Relaxed structures from a DFT study of vanadium (V, which isn't a vacancy) on Cd's site in CdTe (F-43m)

They can include metastable forms and reference structures, such as a clean host or a free molecule. Learned potentials proposed many of the starting structures, and made any amorphous part.

A periodic cell (Cd26Te27V, charge +3), relaxed in r2SCAN+rVV10:
54
Lattice="9.7754 0 -9.7754 0 9.7754 -9.7754 9.7754 9.7754 0" pbc="T T T"
Te 11.206 11.219 -18.128
Te 18.056 18.065 -18.06
Te 14.676 14.669 -17.901
Te 14.667 11.447 -14.66
Te 17.907 14.668 -14.672
Te 14.665 17.91 -14.664
Te 11.395 8.16 -14.641
Te 8.17 11.374 -14.64
Te 11.428 14.672 -14.649
Cd 6.526 6.532 -13.025
Cd 9.78 9.77 -12.979
Cd 13.012 13.027 -13.005
Te 11.384 4.907 -11.384
Te 8.137 8.134 -11.412
Te 14.642 8.157 -11.393
Te 4.911 11.374 -11.377
Te 11.403 11.397 -11.404
Te 8.165 14.63 -11.386
Te 14.652 14.668 -11.42
Te 11.274 18.066 -11.263
Te 18.105 11.235 -11.215
Cd 9.774 6.576 -9.775
Cd 6.571 9.769 -9.768
Cd 12.98 9.767 -9.782
Cd 9.774 12.985 -9.773
V 9.768 19.511 -9.783
Cd 6.452 3.326 -9.691
Cd 3.292 6.492 -9.695
Te 8.163 4.906 -8.169
Te 4.908 8.159 -8.155
Te 14.637 11.371 -8.174
Te 11.382 14.631 -8.166
Te 11.407 8.135 -8.141
Te 8.146 11.396 -8.144
Cd 9.768 9.766 -6.564
Cd 6.473 0.084 -6.473
Cd 3.263 3.267 -6.513
Cd 0.077 6.494 -6.483
Cd 6.501 6.509 -6.497
Cd 13.027 6.539 -6.526
Cd 3.316 9.717 -6.459
Cd 6.546 13.03 -6.537
Cd 9.685 3.344 -6.44
Te 4.885 4.864 -4.889
Te 8.156 8.154 -4.906
Te 11.378 11.371 -4.912
Cd 3.309 0.085 -3.306
Cd 0.087 3.329 -3.321
Cd 6.512 3.269 -3.261
Cd 3.278 6.511 -3.273
Cd 9.705 6.496 -3.283
Cd 6.471 9.714 -3.304
Cd 3.33 3.337 -0.086
Cd 6.49 6.494 -0.074

A periodic cell (Cd26Te27V, charge -1, net moment 4 μB), relaxed in r2SCAN+rVV10:
54
Lattice="9.7754 0 -9.7754 0 9.7754 -9.7754 9.7754 9.7754 0" pbc="T T T"
Cd 13.016 13.021 -19.495
Cd 16.325 16.324 -19.52
Te 18.018 17.966 -18.016
Te 11.379 11.349 -17.943
Te 14.667 14.67 -17.921
Cd 13.03 9.809 -16.288
Cd 9.823 13.023 -16.306
Cd 16.288 13.054 -16.283
Cd 13.049 16.301 -16.28
Cd 19.519 16.324 -16.319
Cd 16.349 19.517 -16.348
Te 11.406 8.13 -14.669
Te 8.147 11.397 -14.677
Te 14.667 11.412 -14.66
Te 11.409 14.668 -14.661
Te 17.921 14.671 -14.663
Te 14.664 17.953 -14.665
Cd 13.02 6.512 -13.02
Cd 9.781 9.779 -13.042
Cd 16.3 9.797 -13.03
Cd 6.514 13.027 -13.031
Cd 19.504 13.017 -13.017
Cd 13.044 13.052 -13.036
Cd 9.813 16.321 -13.003
Cd 16.28 16.302 -13.045
Cd 12.981 19.517 -12.978
Te 11.401 4.852 -11.402
Te 8.145 8.139 -11.404
Te 14.668 8.128 -11.409
Te 17.948 11.345 -11.384
Te 4.87 11.397 -11.398
Te 11.404 11.405 -11.406
Te 8.138 14.66 -11.414
Te 14.661 14.672 -11.402
Te 11.309 17.972 -11.308
V 9.774 0.079 -9.772
Cd 9.776 6.503 -9.775
Cd 6.508 9.779 -9.766
Cd 13.042 9.776 -9.783
Cd 16.312 13.015 -9.826
Cd 9.777 13.062 -9.773
Cd 13.004 16.328 -9.803
Te 8.146 4.854 -8.151
Te 14.675 11.395 -8.153
Te 4.878 8.134 -8.139
Te 11.402 8.136 -8.147
Te 8.144 11.405 -8.144
Te 11.413 14.662 -8.136
Cd 3.262 3.252 -6.515
Cd 6.529 6.515 -6.53
Cd 9.769 9.777 -6.506
Te 4.887 4.882 -4.887
Te 8.145 8.126 -4.881
Te 11.401 11.395 -4.876

A periodic cell (Cd26Te27V, charge -3), relaxed in r2SCAN+rVV10:
54
Lattice="9.7754 0 -9.7754 0 9.7754 -9.7754 9.7754 9.7754 0" pbc="T T T"
Cd 16.373 16.356 -19.477
Te 18.158 18.084 -18.168
Te 11.352 11.337 -17.993
Te 14.674 14.686 -17.925
Cd 19.467 16.358 -16.381
Cd 16.414 19.398 -16.416
Cd 9.826 13.014 -16.295
Cd 16.285 13.063 -16.279
Cd 13.079 16.321 -16.26
Te 11.388 8.127 -14.684
Te 8.126 11.388 -14.705
Te 14.663 11.407 -14.668
Te 11.414 14.687 -14.664
Te 17.931 14.684 -14.668
Te 14.675 18.002 -14.666
Cd 9.775 9.802 -13.064
Cd 16.26 16.31 -13.071
Cd 13.034 6.543 -13.028
Cd 16.316 9.797 -13.027
Cd 6.538 13.034 -13.043
Cd 13.053 13.065 -13.044
Cd 9.851 16.357 -12.969
Cd 12.93 19.421 -12.938
Te 11.413 4.858 -11.418
Te 8.151 8.14 -11.415
Te 14.683 8.135 -11.392
Te 4.873 11.392 -11.444
Te 11.408 11.407 -11.409
Te 8.141 14.675 -11.42
Te 14.666 14.687 -11.395
Te 18.022 11.305 -11.338
Te 11.171 18.102 -11.199
Cd 12.941 16.369 -9.874
V 9.793 0.144 -9.768
Cd 9.786 6.502 -9.783
Cd 6.503 9.798 -9.789
Cd 13.065 9.802 -9.77
Cd 16.315 12.989 -9.847
Cd 9.78 13.078 -9.778
Cd 3.275 13.01 -9.744
Te 8.15 4.855 -8.162
Te 4.875 8.127 -8.181
Te 11.413 8.142 -8.15
Te 8.148 11.408 -8.149
Te 14.706 11.393 -8.13
Te 11.419 14.68 -8.144
Cd 3.277 3.268 -6.542
Cd 6.535 6.535 -6.543
Cd 3.253 9.785 -6.534
Cd 9.793 9.801 -6.499
Te 4.897 4.896 -4.894
Te 8.165 8.134 -4.89
Te 11.448 11.403 -4.883
Cd 9.741 12.995 -3.265

A periodic cell (Cd26Te27V, charge -3, net moment 4 μB), relaxed in r2SCAN+rVV10:
54
Lattice="9.7754 0 -9.7754 0 9.7754 -9.7754 9.7754 9.7754 0" pbc="T T T"
Cd 13.009 13.014 -19.482
Cd 16.321 16.323 -19.498
Te 11.316 11.331 -18.024
Te 17.971 18.011 -17.999
Te 14.655 14.677 -17.911
Cd 19.494 16.336 -16.356
Cd 13.004 9.849 -16.332
Cd 9.842 12.997 -16.332
Cd 16.288 13.076 -16.263
Cd 16.321 19.53 -16.331
Te 11.408 8.13 -14.7
Te 8.152 11.4 -14.68
Te 14.665 11.407 -14.662
Te 11.393 14.674 -14.675
Te 17.944 14.681 -14.653
Te 14.672 17.935 -14.67
Cd 9.794 9.771 -13.06
Cd 13.045 13.07 -13.056
Cd 6.53 6.54 -13.046
Cd 13.019 6.516 -13.037
Cd 16.318 9.844 -12.983
Cd 6.533 13.024 -13.025
Cd 19.48 12.993 -12.982
Cd 9.819 16.317 -12.982
Cd 13.017 19.527 -13.006
Te 11.405 4.854 -11.405
Te 14.67 8.123 -11.412
Te 8.157 8.155 -11.394
Te 4.877 11.407 -11.397
Te 11.413 11.409 -11.421
Te 8.139 14.666 -11.396
Te 14.682 14.678 -11.417
Te 11.375 17.979 -11.356
Te 18.002 11.329 -11.294
Cd 9.777 6.493 -9.772
Cd 6.498 9.78 -9.755
Cd 13.049 9.777 -9.79
Cd 9.774 13.035 -9.775
Cd 16.314 13.014 -9.83
Cd 13.013 16.309 -9.814
V 9.798 19.492 -9.797
Te 8.142 4.858 -8.141
Te 4.875 8.127 -8.134
Te 11.394 8.152 -8.149
Te 8.135 11.41 -8.128
Te 14.662 11.409 -8.149
Te 11.402 14.666 -8.149
Cd 6.529 6.517 -6.507
Cd 13.032 6.534 -6.506
Cd 9.756 9.771 -6.487
Cd 13.011 13.024 -6.516
Te 4.884 4.861 -4.886
Te 11.392 11.398 -4.863
Te 8.136 8.133 -4.847

A periodic cell (Cd26Te27V, charge -2, net moment 5 μB), relaxed in r2SCAN+rVV10:
54
Lattice="9.7754 0 -9.7754 0 9.7754 -9.7754 9.7754 9.7754 0" pbc="T T T"
Cd 13.015 13.011 -19.479
Cd 16.333 16.323 -19.504
Te 11.327 11.339 -18.004
Te 17.976 17.996 -17.987
Te 14.661 14.68 -17.917
Cd 13.006 9.834 -16.322
Cd 9.85 13.007 -16.315
Cd 16.285 13.067 -16.275
Cd 13.051 16.312 -16.272
Cd 19.506 16.33 -16.341
Cd 16.334 19.519 -16.33
Te 11.407 8.129 -14.681
Te 8.152 11.4 -14.679
Te 14.663 11.406 -14.662
Te 11.404 14.682 -14.665
Te 17.926 14.685 -14.66
Te 14.665 17.951 -14.66
Cd 9.785 9.777 -13.05
Cd 13.019 6.512 -13.022
Cd 16.321 9.826 -13.002
Cd 6.525 13.022 -13.028
Cd 19.479 13.004 -13.009
Cd 13.046 13.068 -13.045
Cd 9.825 16.328 -12.985
Cd 16.281 16.313 -13.048
Cd 12.995 19.519 -12.992
Te 11.403 4.843 -11.405
Te 8.153 8.143 -11.397
Te 14.674 8.125 -11.409
Te 4.875 11.402 -11.401
Te 11.409 11.405 -11.411
Te 8.141 14.664 -11.409
Te 14.665 14.684 -11.405
Te 17.991 11.34 -11.327
Te 11.345 17.998 -11.341
Cd 9.777 6.487 -9.773
Cd 6.501 9.779 -9.765
Cd 13.05 9.777 -9.782
Cd 16.311 13.01 -9.842
Cd 9.776 13.054 -9.774
Cd 12.991 16.327 -9.818
V 9.771 19.529 -9.778
Te 11.4 8.14 -8.15
Te 8.146 4.845 -8.145
Te 4.875 8.126 -8.14
Te 8.141 11.405 -8.14
Te 14.675 11.399 -8.149
Te 11.411 14.661 -8.14
Cd 6.533 6.513 -6.524
Cd 9.768 9.775 -6.498
Cd 13.03 13.018 -6.519
Te 4.887 4.872 -4.887
Te 8.145 8.127 -4.87
Te 11.399 11.398 -4.873

A periodic cell (Cd26Te27V, charge -2, net moment 3 μB), relaxed in r2SCAN+rVV10:
54
Lattice="9.7754 0 -9.7754 0 9.7754 -9.7754 9.7754 9.7754 0" pbc="T T T"
Cd 13.021 13.024 -19.489
Cd 16.33 16.319 -19.524
Te 18.031 17.969 -18.027
Te 11.38 11.347 -17.944
Te 14.667 14.681 -17.916
Cd 16.365 19.523 -16.358
Cd 13.031 9.802 -16.29
Cd 9.834 13.026 -16.301
Cd 16.285 13.054 -16.282
Cd 13.055 16.32 -16.274
Cd 19.528 16.319 -16.324
Te 11.411 8.123 -14.669
Te 8.158 11.396 -14.677
Te 14.664 11.412 -14.662
Te 11.413 14.681 -14.659
Te 17.914 14.683 -14.665
Te 14.664 17.983 -14.662
Cd 13.024 6.504 -13.02
Cd 9.788 9.772 -13.042
Cd 16.296 9.793 -13.033
Cd 6.514 13.015 -13.035
Cd 19.499 13.026 -13.025
Cd 13.045 13.054 -13.039
Cd 9.804 16.319 -12.997
Cd 16.275 16.32 -13.047
Cd 12.965 19.524 -12.964
Te 11.402 4.847 -11.402
Te 8.149 8.141 -11.4
Te 14.672 8.123 -11.41
Te 4.87 11.396 -11.393
Te 11.409 11.405 -11.409
Te 17.943 11.352 -11.391
Te 8.137 14.649 -11.414
Te 14.659 14.683 -11.404
Te 11.293 17.979 -11.294
V 9.764 0.099 -9.774
Cd 9.777 6.496 -9.774
Cd 6.507 9.774 -9.763
Cd 13.044 9.771 -9.787
Cd 9.776 13.047 -9.774
Cd 16.308 13.022 -9.829
Cd 12.995 16.325 -9.797
Te 14.679 11.393 -8.158
Te 8.149 4.848 -8.148
Te 4.878 8.127 -8.139
Te 11.402 8.139 -8.15
Te 8.141 11.404 -8.142
Te 11.414 14.649 -8.136
Cd 6.526 6.505 -6.529
Cd 9.763 9.77 -6.508
Cd 13.041 13.014 -6.512
Te 4.888 4.872 -4.887
Te 8.14 8.12 -4.882
Te 11.393 11.394 -4.875

A periodic cell (Cd26Te27V, net moment 3 μB), relaxed in r2SCAN+rVV10:
54
Lattice="9.7754 0 -9.7754 0 9.7754 -9.7754 9.7754 9.7754 0" pbc="T T T"
Cd 13.038 13.027 -19.536
Te 17.999 17.994 -18.008
Te 11.426 11.342 -17.896
Te 14.669 14.669 -17.925
Cd 9.764 6.554 -16.312
Cd 9.788 13.03 -16.283
Cd 16.302 13.053 -16.297
Cd 13.042 16.301 -16.287
Cd 16.319 19.547 -16.318
Te 11.404 8.132 -14.651
Te 8.145 11.395 -14.66
Te 14.663 11.429 -14.661
Te 11.405 14.669 -14.657
Te 17.926 14.668 -14.667
Te 14.665 17.93 -14.664
Cd 9.777 9.781 -13.026
Cd 19.534 13.015 -13.03
Cd 13.029 13.053 -13.021
Cd 9.788 16.323 -13.014
Cd 16.287 16.298 -13.037
Cd 13.012 19.544 -13.008
Te 11.393 4.855 -11.397
Te 8.145 8.137 -11.405
Te 14.648 8.127 -11.408
Te 17.907 11.313 -11.42
Te 4.889 11.394 -11.404
Te 11.401 11.402 -11.402
Te 8.146 14.662 -11.406
Te 14.659 14.668 -11.396
Te 11.322 17.992 -11.326
V 9.787 0.113 -9.768
Cd 9.776 6.521 -9.774
Cd 16.313 6.548 -9.767
Cd 3.237 6.552 -9.779
Cd 6.523 9.781 -9.771
Cd 13.03 9.779 -9.777
Cd 9.775 13.047 -9.774
Cd 16.299 13.014 -9.792
Te 8.153 4.856 -8.157
Te 4.899 8.132 -8.143
Te 11.404 8.136 -8.146
Te 8.148 11.402 -8.147
Te 14.658 11.395 -8.148
Te 11.401 14.663 -8.145
Cd 3.257 3.267 -6.518
Cd 6.526 6.499 -6.525
Cd 3.3 9.757 -6.472
Cd 9.774 9.778 -6.519
Te 4.886 4.879 -4.888
Te 8.144 8.126 -4.901
Te 11.403 11.393 -4.891
Cd 6.518 3.267 -3.255
Cd 3.248 6.5 -3.25
Cd 6.476 9.752 -3.3

A periodic cell (Cd26Te27V, charge +2, net moment 1 μB), relaxed in r2SCAN+rVV10 with forces of up to 0.18 eV/Å left:
54
Lattice="9.7754 0 -9.7754 0 9.7754 -9.7754 9.7754 9.7754 0" pbc="T T T"
Te 11.292 11.299 -18.034
Te 17.994 17.997 -17.993
Te 14.663 14.653 -17.922
Cd 13.028 9.778 -16.294
Cd 13.044 16.304 -16.284
Te 11.406 8.145 -14.658
Te 8.159 11.391 -14.657
Te 14.661 11.403 -14.662
Te 11.409 14.658 -14.656
Te 17.921 14.657 -14.666
Te 14.665 17.929 -14.664
Cd 9.778 9.776 -13.015
Cd 16.3 9.779 -13.028
Cd 13.031 13.04 -13.021
Cd 16.284 16.3 -13.04
Te 11.398 4.897 -11.398
Te 8.135 8.131 -11.414
Te 14.661 8.145 -11.405
Te 4.896 11.396 -11.396
Te 11.403 11.393 -11.404
Te 8.151 14.648 -11.401
Te 14.663 14.654 -11.401
Te 18.032 11.304 -11.296
Te 11.342 18 -11.33
Cd 9.774 6.551 -9.775
Cd 6.531 9.779 -9.774
Cd 13.019 9.779 -9.774
Cd 9.773 13.025 -9.773
V 9.774 19.509 -9.777
Cd 6.509 3.279 -9.74
Cd 3.263 6.522 -9.745
Te 8.152 4.896 -8.151
Te 14.653 11.392 -8.155
Te 11.396 14.647 -8.153
Te 4.89 8.146 -8.143
Te 11.412 8.131 -8.139
Te 8.142 11.393 -8.145
Cd 6.512 0.04 -6.511
Cd 3.252 3.268 -6.517
Cd 9.742 3.294 -6.493
Cd 0.031 6.524 -6.512
Cd 6.505 6.516 -6.505
Cd 9.771 9.775 -6.532
Cd 6.522 13.041 -6.52
Te 4.884 4.868 -4.889
Te 8.143 8.141 -4.889
Te 11.391 11.388 -4.897
Cd 3.27 0.04 -3.266
Cd 0.038 3.288 -3.276
Cd 6.522 3.269 -3.259
Cd 3.273 6.518 -3.266
Cd 9.752 6.529 -3.254
Cd 3.269 3.282 -0.031
Cd 6.518 6.524 -0.024

A periodic cell (Cd63Te64V, charge +1, net moment 2 μB), relaxed in r2SCAN+rVV10 with forces of up to 0.12 eV/Å left:
128
Lattice="-13.0339 0 13.0339 0 13.0339 13.0339 -13.0339 13.0339 0" pbc="T T T"
Cd -3.252 3.256 0.026
Cd -9.772 9.78 0.029
Cd -0.032 3.255 3.248
Cd -3.26 0.033 3.258
Cd -6.526 3.268 3.262
Cd -9.775 6.518 3.263
Cd -3.267 6.528 3.266
Cd -13.01 9.781 3.265
Cd -6.514 9.776 3.269
Cd -9.781 13.022 3.253
Te -4.889 4.887 4.887
Te -8.15 8.148 4.889
Te -11.408 11.417 4.895
Te -14.659 14.661 4.897
Cd -6.515 0.004 6.517
Cd -9.771 3.268 6.509
Cd -3.264 3.269 6.525
Cd -13.035 6.519 6.521
Cd -6.517 6.519 6.518
Cd -16.292 9.782 6.522
Cd -9.769 9.778 6.522
Cd -3.262 9.774 6.517
Cd -13.034 13.038 6.541
Cd -9.779 16.295 6.519
Te -8.148 4.888 8.147
Te -4.887 8.147 8.149
Te -11.409 8.152 8.145
Te -8.145 11.414 8.147
Te -17.921 14.662 8.148
Te -14.657 17.925 8.147
Te -14.668 11.407 8.152
Te -11.403 14.67 8.152
Cd -9.771 0.033 9.773
Cd -13.005 3.256 9.783
Cd -6.509 3.27 9.772
Cd -16.289 6.521 9.779
Cd -9.768 6.53 9.768
Cd -3.26 6.517 9.773
Cd -19.546 9.781 9.778
Cd -13.032 9.783 9.777
Cd -6.52 9.776 9.77
Cd -0.017 9.776 9.773
Cd -16.289 13.042 9.78
Cd -9.778 13.036 9.779
Cd -3.251 13.018 9.781
Cd -13.037 16.294 9.781
Cd -6.519 16.296 9.778
Cd -9.775 19.55 9.779
Te -11.41 4.903 11.409
Te -14.666 8.156 11.402
Te -8.144 8.152 11.409
Te -17.914 11.405 11.403
Te -11.408 11.41 11.405
Te -4.894 11.415 11.408
Te -21.171 14.662 11.411
Te -14.662 14.665 11.409
Te -8.151 14.671 11.404
Te -17.92 17.927 11.411
Te -11.401 17.92 11.405
Te -14.656 21.178 11.409
Cd -9.785 3.257 13.006
Cd -19.548 6.519 13.035
Cd -13.035 6.547 13.034
Cd -6.519 6.52 13.035
Cd -16.291 9.782 13.04
Cd -9.779 9.782 13.03
Cd -3.26 9.78 13.008
Cd -19.527 13.036 13.036
Cd -13.036 13.035 13.035
Cd -6.54 13.037 13.033
Cd -16.289 16.295 13.034
Cd -9.779 16.292 13.04
Cd -13.034 19.534 13.036
V -13.038 26.048 13.028
Te -24.537 14.567 14.566
Te -14.579 24.524 14.581
Te -14.661 4.902 14.657
Te -17.926 8.152 14.662
Te -11.402 8.155 14.666
Te -21.172 11.415 14.662
Te -14.664 11.41 14.666
Te -8.153 11.405 14.665
Te -17.916 14.668 14.667
Te -11.409 14.664 14.662
Te -4.897 14.662 14.657
Te -21.196 17.909 14.655
Te -14.664 17.921 14.669
Te -8.148 17.927 14.66
Te -17.91 21.195 14.66
Te -11.412 21.179 14.66
Cd -9.778 6.521 16.289
Cd -13.039 9.781 16.291
Cd -6.521 9.782 16.289
Cd -16.291 13.035 16.293
Cd -9.78 13.039 16.29
Cd -19.549 16.296 16.289
Cd -13.031 16.292 16.291
Cd -16.29 19.554 16.291
Te -14.659 8.148 17.925
Te -17.921 11.411 17.927
Te -11.402 11.403 17.917
Te -21.192 14.664 17.91
Te -14.666 14.669 17.919
Te -8.146 14.66 17.921
Te -24.446 17.905 17.902
Te -17.92 17.925 17.921
Te -11.411 17.926 17.923
Te -21.178 21.18 17.92
Te -14.662 21.194 17.914
Te -17.909 24.444 17.908
Cd -13.032 6.515 19.546
Cd -9.775 9.78 19.546
Cd -13.035 13.035 19.53
Cd -19.549 19.554 19.55
Cd -19.55 13.041 19.552
Cd -16.289 16.296 19.55
Te -14.657 11.412 21.176
Te -17.907 14.664 21.195
Te -11.409 14.661 21.17
Te -21.179 17.925 21.178
Te -14.656 17.908 21.198
Te -24.438 21.19 21.187
Te -17.921 21.181 21.181
Te -21.19 24.443 21.192
Te -17.906 17.909 24.446
Te -21.19 21.195 24.443
Te -14.57 14.572 24.532
Te -24.519 24.523 24.523

A periodic cell (Cd63Te64V, net moment 3 μB), relaxed in r2SCAN+rVV10:
128
Lattice="-13.0339 0 13.0339 0 13.0339 13.0339 -13.0339 13.0339 0" pbc="T T T"
Cd -3.251 6.498 3.25
Cd -6.512 9.761 3.259
Cd -9.719 13.002 3.316
Cd -13.018 16.275 3.262
Te -4.888 4.881 4.886
Te -8.147 8.136 4.888
Te -11.405 11.394 4.902
Te -14.665 14.657 4.888
Cd -3.259 3.256 6.517
Cd -6.518 6.509 6.516
Cd -16.292 9.78 6.511
Cd -9.776 9.761 6.523
Cd -3.259 9.76 6.511
Cd -13.033 13.036 6.521
Cd -6.517 13.023 6.517
Cd -9.776 16.3 6.528
Cd -13.029 19.558 6.527
Te -8.148 4.881 8.146
Te -4.89 8.135 8.146
Te -14.661 11.402 8.149
Te -8.148 11.395 8.148
Te -17.922 14.658 8.147
Te -14.663 17.919 8.145
Te -11.406 8.133 8.152
Te -11.403 14.664 8.152
Cd -3.315 12.999 9.718
Cd -6.517 3.256 9.776
Cd -9.784 6.498 9.782
Cd -19.557 9.78 9.778
Cd -13.034 9.769 9.776
Cd -6.524 9.761 9.775
Cd -16.292 13.032 9.777
Cd -9.776 13.029 9.775
Cd -13.034 16.295 9.779
Cd -6.524 16.301 9.778
Cd -16.289 19.55 9.778
Te -11.412 4.859 11.411
Te -14.662 8.137 11.407
Te -8.153 8.133 11.405
Te -17.92 11.402 11.409
Te -11.405 11.398 11.405
Te -4.901 11.394 11.404
Te -21.181 14.658 11.403
Te -14.663 14.661 11.406
Te -8.152 14.664 11.402
Te -17.923 17.92 11.406
Te -11.408 17.928 11.406
Te -14.665 21.188 11.403
V -13.028 0.176 13.041
Cd -13.034 6.506 13.035
Cd -22.846 9.818 13.026
Cd -16.291 9.77 13.034
Cd -9.777 9.77 13.034
Cd -3.224 9.816 13.042
Cd -19.548 13.036 13.036
Cd -13.034 13.03 13.034
Cd -6.521 13.035 13.031
Cd -16.29 16.295 13.034
Cd -9.78 16.295 13.032
Cd -3.253 16.266 13.015
Cd -19.542 19.557 13.038
Cd -13.035 19.564 13.033
Cd -6.526 19.556 13.03
Cd -22.809 16.273 13.05
Te -14.56 24.534 14.554
Te -14.656 4.859 14.656
Te -17.916 8.133 14.662
Te -11.405 8.136 14.663
Te -21.167 11.394 14.665
Te -14.663 11.398 14.663
Te -8.149 11.402 14.66
Te -24.398 14.602 14.706
Te -17.917 14.663 14.665
Te -11.407 14.662 14.662
Te -4.888 14.658 14.664
Te -21.179 17.922 14.663
Te -14.662 17.929 14.66
Te -8.149 17.921 14.661
Te -17.904 21.203 14.652
Te -11.405 21.187 14.665
Cd -13.033 9.769 16.291
Cd -6.511 9.781 16.29
Cd -16.292 13.028 16.292
Cd -9.777 13.033 16.291
Cd -19.541 16.301 16.291
Cd -13.037 16.295 16.288
Cd -6.519 16.291 16.29
Cd -22.805 19.552 16.297
Cd -16.287 19.565 16.287
Cd -9.781 19.552 16.289
Cd -13.046 22.853 16.257
Cd -16.252 26.051 16.251
Te -14.662 8.133 17.915
Te -17.921 11.395 17.92
Te -11.407 11.401 17.919
Te -21.16 14.682 17.943
Te -14.665 14.663 17.917
Te -8.147 14.658 17.921
Te -24.437 17.922 17.924
Te -17.917 17.936 17.919
Te -11.408 17.921 17.92
Te -21.179 21.189 17.922
Te -14.653 21.203 17.905
Te -17.904 24.45 17.904
Cd -13.036 13.034 19.547
Cd -16.29 16.3 19.543
Cd -9.777 16.291 19.548
Cd -13.039 19.557 19.542
Cd -19.55 26.063 19.55
Cd -9.776 9.78 19.557
Cd -19.55 19.559 19.551
Te -14.663 11.393 21.167
Te -17.941 14.681 21.16
Te -11.403 14.657 21.179
Te -21.183 17.936 21.185
Te -14.66 17.922 21.181
Te -24.448 21.202 21.198
Te -17.922 21.188 21.18
Te -21.195 24.45 21.197
Cd -13.051 16.267 22.812
Cd -22.813 19.565 22.816
Cd -16.295 19.552 22.807
Cd -26.057 22.85 22.844
Cd -22.848 26.049 22.848
Te -14.698 14.585 24.401
Te -17.92 17.922 24.442
Te -21.197 21.204 24.451
Te -24.546 24.534 24.544

A periodic cell (Cd26Te27V, charge +1, net moment 2 μB), relaxed in r2SCAN+rVV10:
54
Lattice="9.7754 0 -9.7754 0 9.7754 -9.7754 9.7754 9.7754 0" pbc="T T T"
Te 11.297 11.302 -18.028
Te 17.983 17.985 -17.986
Te 14.664 14.657 -17.923
Te 11.404 8.148 -14.66
Te 8.153 11.395 -14.655
Te 14.663 11.406 -14.664
Te 11.402 14.654 -14.664
Te 17.924 14.656 -14.665
Te 14.66 17.918 -14.664
Cd 6.522 6.525 -13.028
Cd 9.776 9.778 -13.018
Cd 13.031 13.038 -13.032
Te 11.4 4.89 -11.4
Te 8.142 8.137 -11.406
Te 14.658 8.148 -11.408
Te 4.894 11.397 -11.393
Te 11.405 11.396 -11.41
Te 8.154 14.651 -11.399
Te 14.658 14.656 -11.404
Te 18.023 11.311 -11.298
Te 11.343 17.987 -11.338
Cd 6.511 3.27 -9.752
Cd 9.773 6.536 -9.774
Cd 6.531 9.78 -9.773
Cd 13.016 9.777 -9.778
Cd 9.775 13.018 -9.778
V 9.771 19.488 -9.778
Cd 3.264 6.523 -9.743
Te 14.649 11.393 -8.158
Te 11.393 14.648 -8.157
Te 8.146 4.887 -8.149
Te 4.89 8.149 -8.144
Te 11.403 8.135 -8.146
Te 8.142 11.398 -8.145
Cd 6.508 0.04 -6.508
Cd 3.262 3.27 -6.511
Cd 9.754 3.267 -6.516
Cd 0.031 6.522 -6.512
Cd 6.515 6.522 -6.513
Cd 13.028 6.525 -6.521
Cd 3.257 9.774 -6.516
Cd 9.773 9.779 -6.533
Cd 6.522 13.038 -6.519
Te 4.886 4.883 -4.889
Te 8.145 8.148 -4.891
Te 11.392 11.393 -4.897
Cd 3.269 0.042 -3.265
Cd 0.023 3.271 -3.258
Cd 6.512 3.27 -3.26
Cd 3.261 6.521 -3.26
Cd 9.752 6.524 -3.263
Cd 6.522 9.774 -3.254
Cd 3.257 3.27 -0.014
Cd 6.513 6.523 -0.029

A periodic cell (Cd26Te27V, charge +1, net moment 2 μB), relaxed in HSE06:
54
Lattice="9.7754 0 -9.7754 0 9.7754 -9.7754 9.7754 9.7754 0" pbc="T T T"
Te 11.301 11.31 -18.026
Te 17.977 17.982 -17.978
Te 14.659 14.651 -17.926
Te 11.406 8.154 -14.655
Te 8.153 11.401 -14.651
Te 14.663 11.404 -14.664
Te 11.405 14.649 -14.671
Te 17.923 14.652 -14.658
Te 14.663 17.916 -14.666
Cd 6.52 6.522 -13.03
Cd 9.778 9.781 -13.013
Cd 13.03 13.035 -13.028
Te 11.401 4.901 -11.402
Te 8.14 8.143 -11.408
Te 14.656 8.151 -11.406
Te 4.9 11.403 -11.396
Te 11.403 11.403 -11.402
Te 8.154 14.656 -11.399
Te 14.664 14.654 -11.402
Te 18.017 11.318 -11.308
Te 11.354 17.982 -11.345
Cd 9.773 6.548 -9.775
Cd 6.534 9.781 -9.77
Cd 13.016 9.777 -9.775
Cd 9.775 13.027 -9.771
V 9.769 19.491 -9.782
Cd 6.516 3.27 -9.742
Cd 3.278 6.516 -9.736
Te 14.649 11.399 -8.154
Te 8.146 4.899 -8.15
Te 11.405 8.14 -8.143
Te 4.896 8.153 -8.14
Te 8.148 11.399 -8.144
Te 11.397 14.658 -8.149
Cd 6.502 0.053 -6.5
Cd 3.26 3.274 -6.515
Cd 9.741 3.268 -6.52
Cd 0.032 6.518 -6.494
Cd 6.511 6.521 -6.503
Cd 13.033 6.521 -6.522
Cd 3.255 9.774 -6.519
Cd 9.773 9.776 -6.527
Cd 6.523 13.037 -6.521
Te 4.886 4.88 -4.887
Te 8.147 8.147 -4.889
Te 11.398 11.398 -4.899
Cd 3.281 0.052 -3.274
Cd 0.037 3.27 -3.257
Cd 6.518 3.276 -3.258
Cd 3.269 6.522 -3.266
Cd 9.756 6.512 -3.271
Cd 6.52 9.77 -3.257
Cd 3.253 3.269 -0.031
Cd 6.503 6.515 -0.03
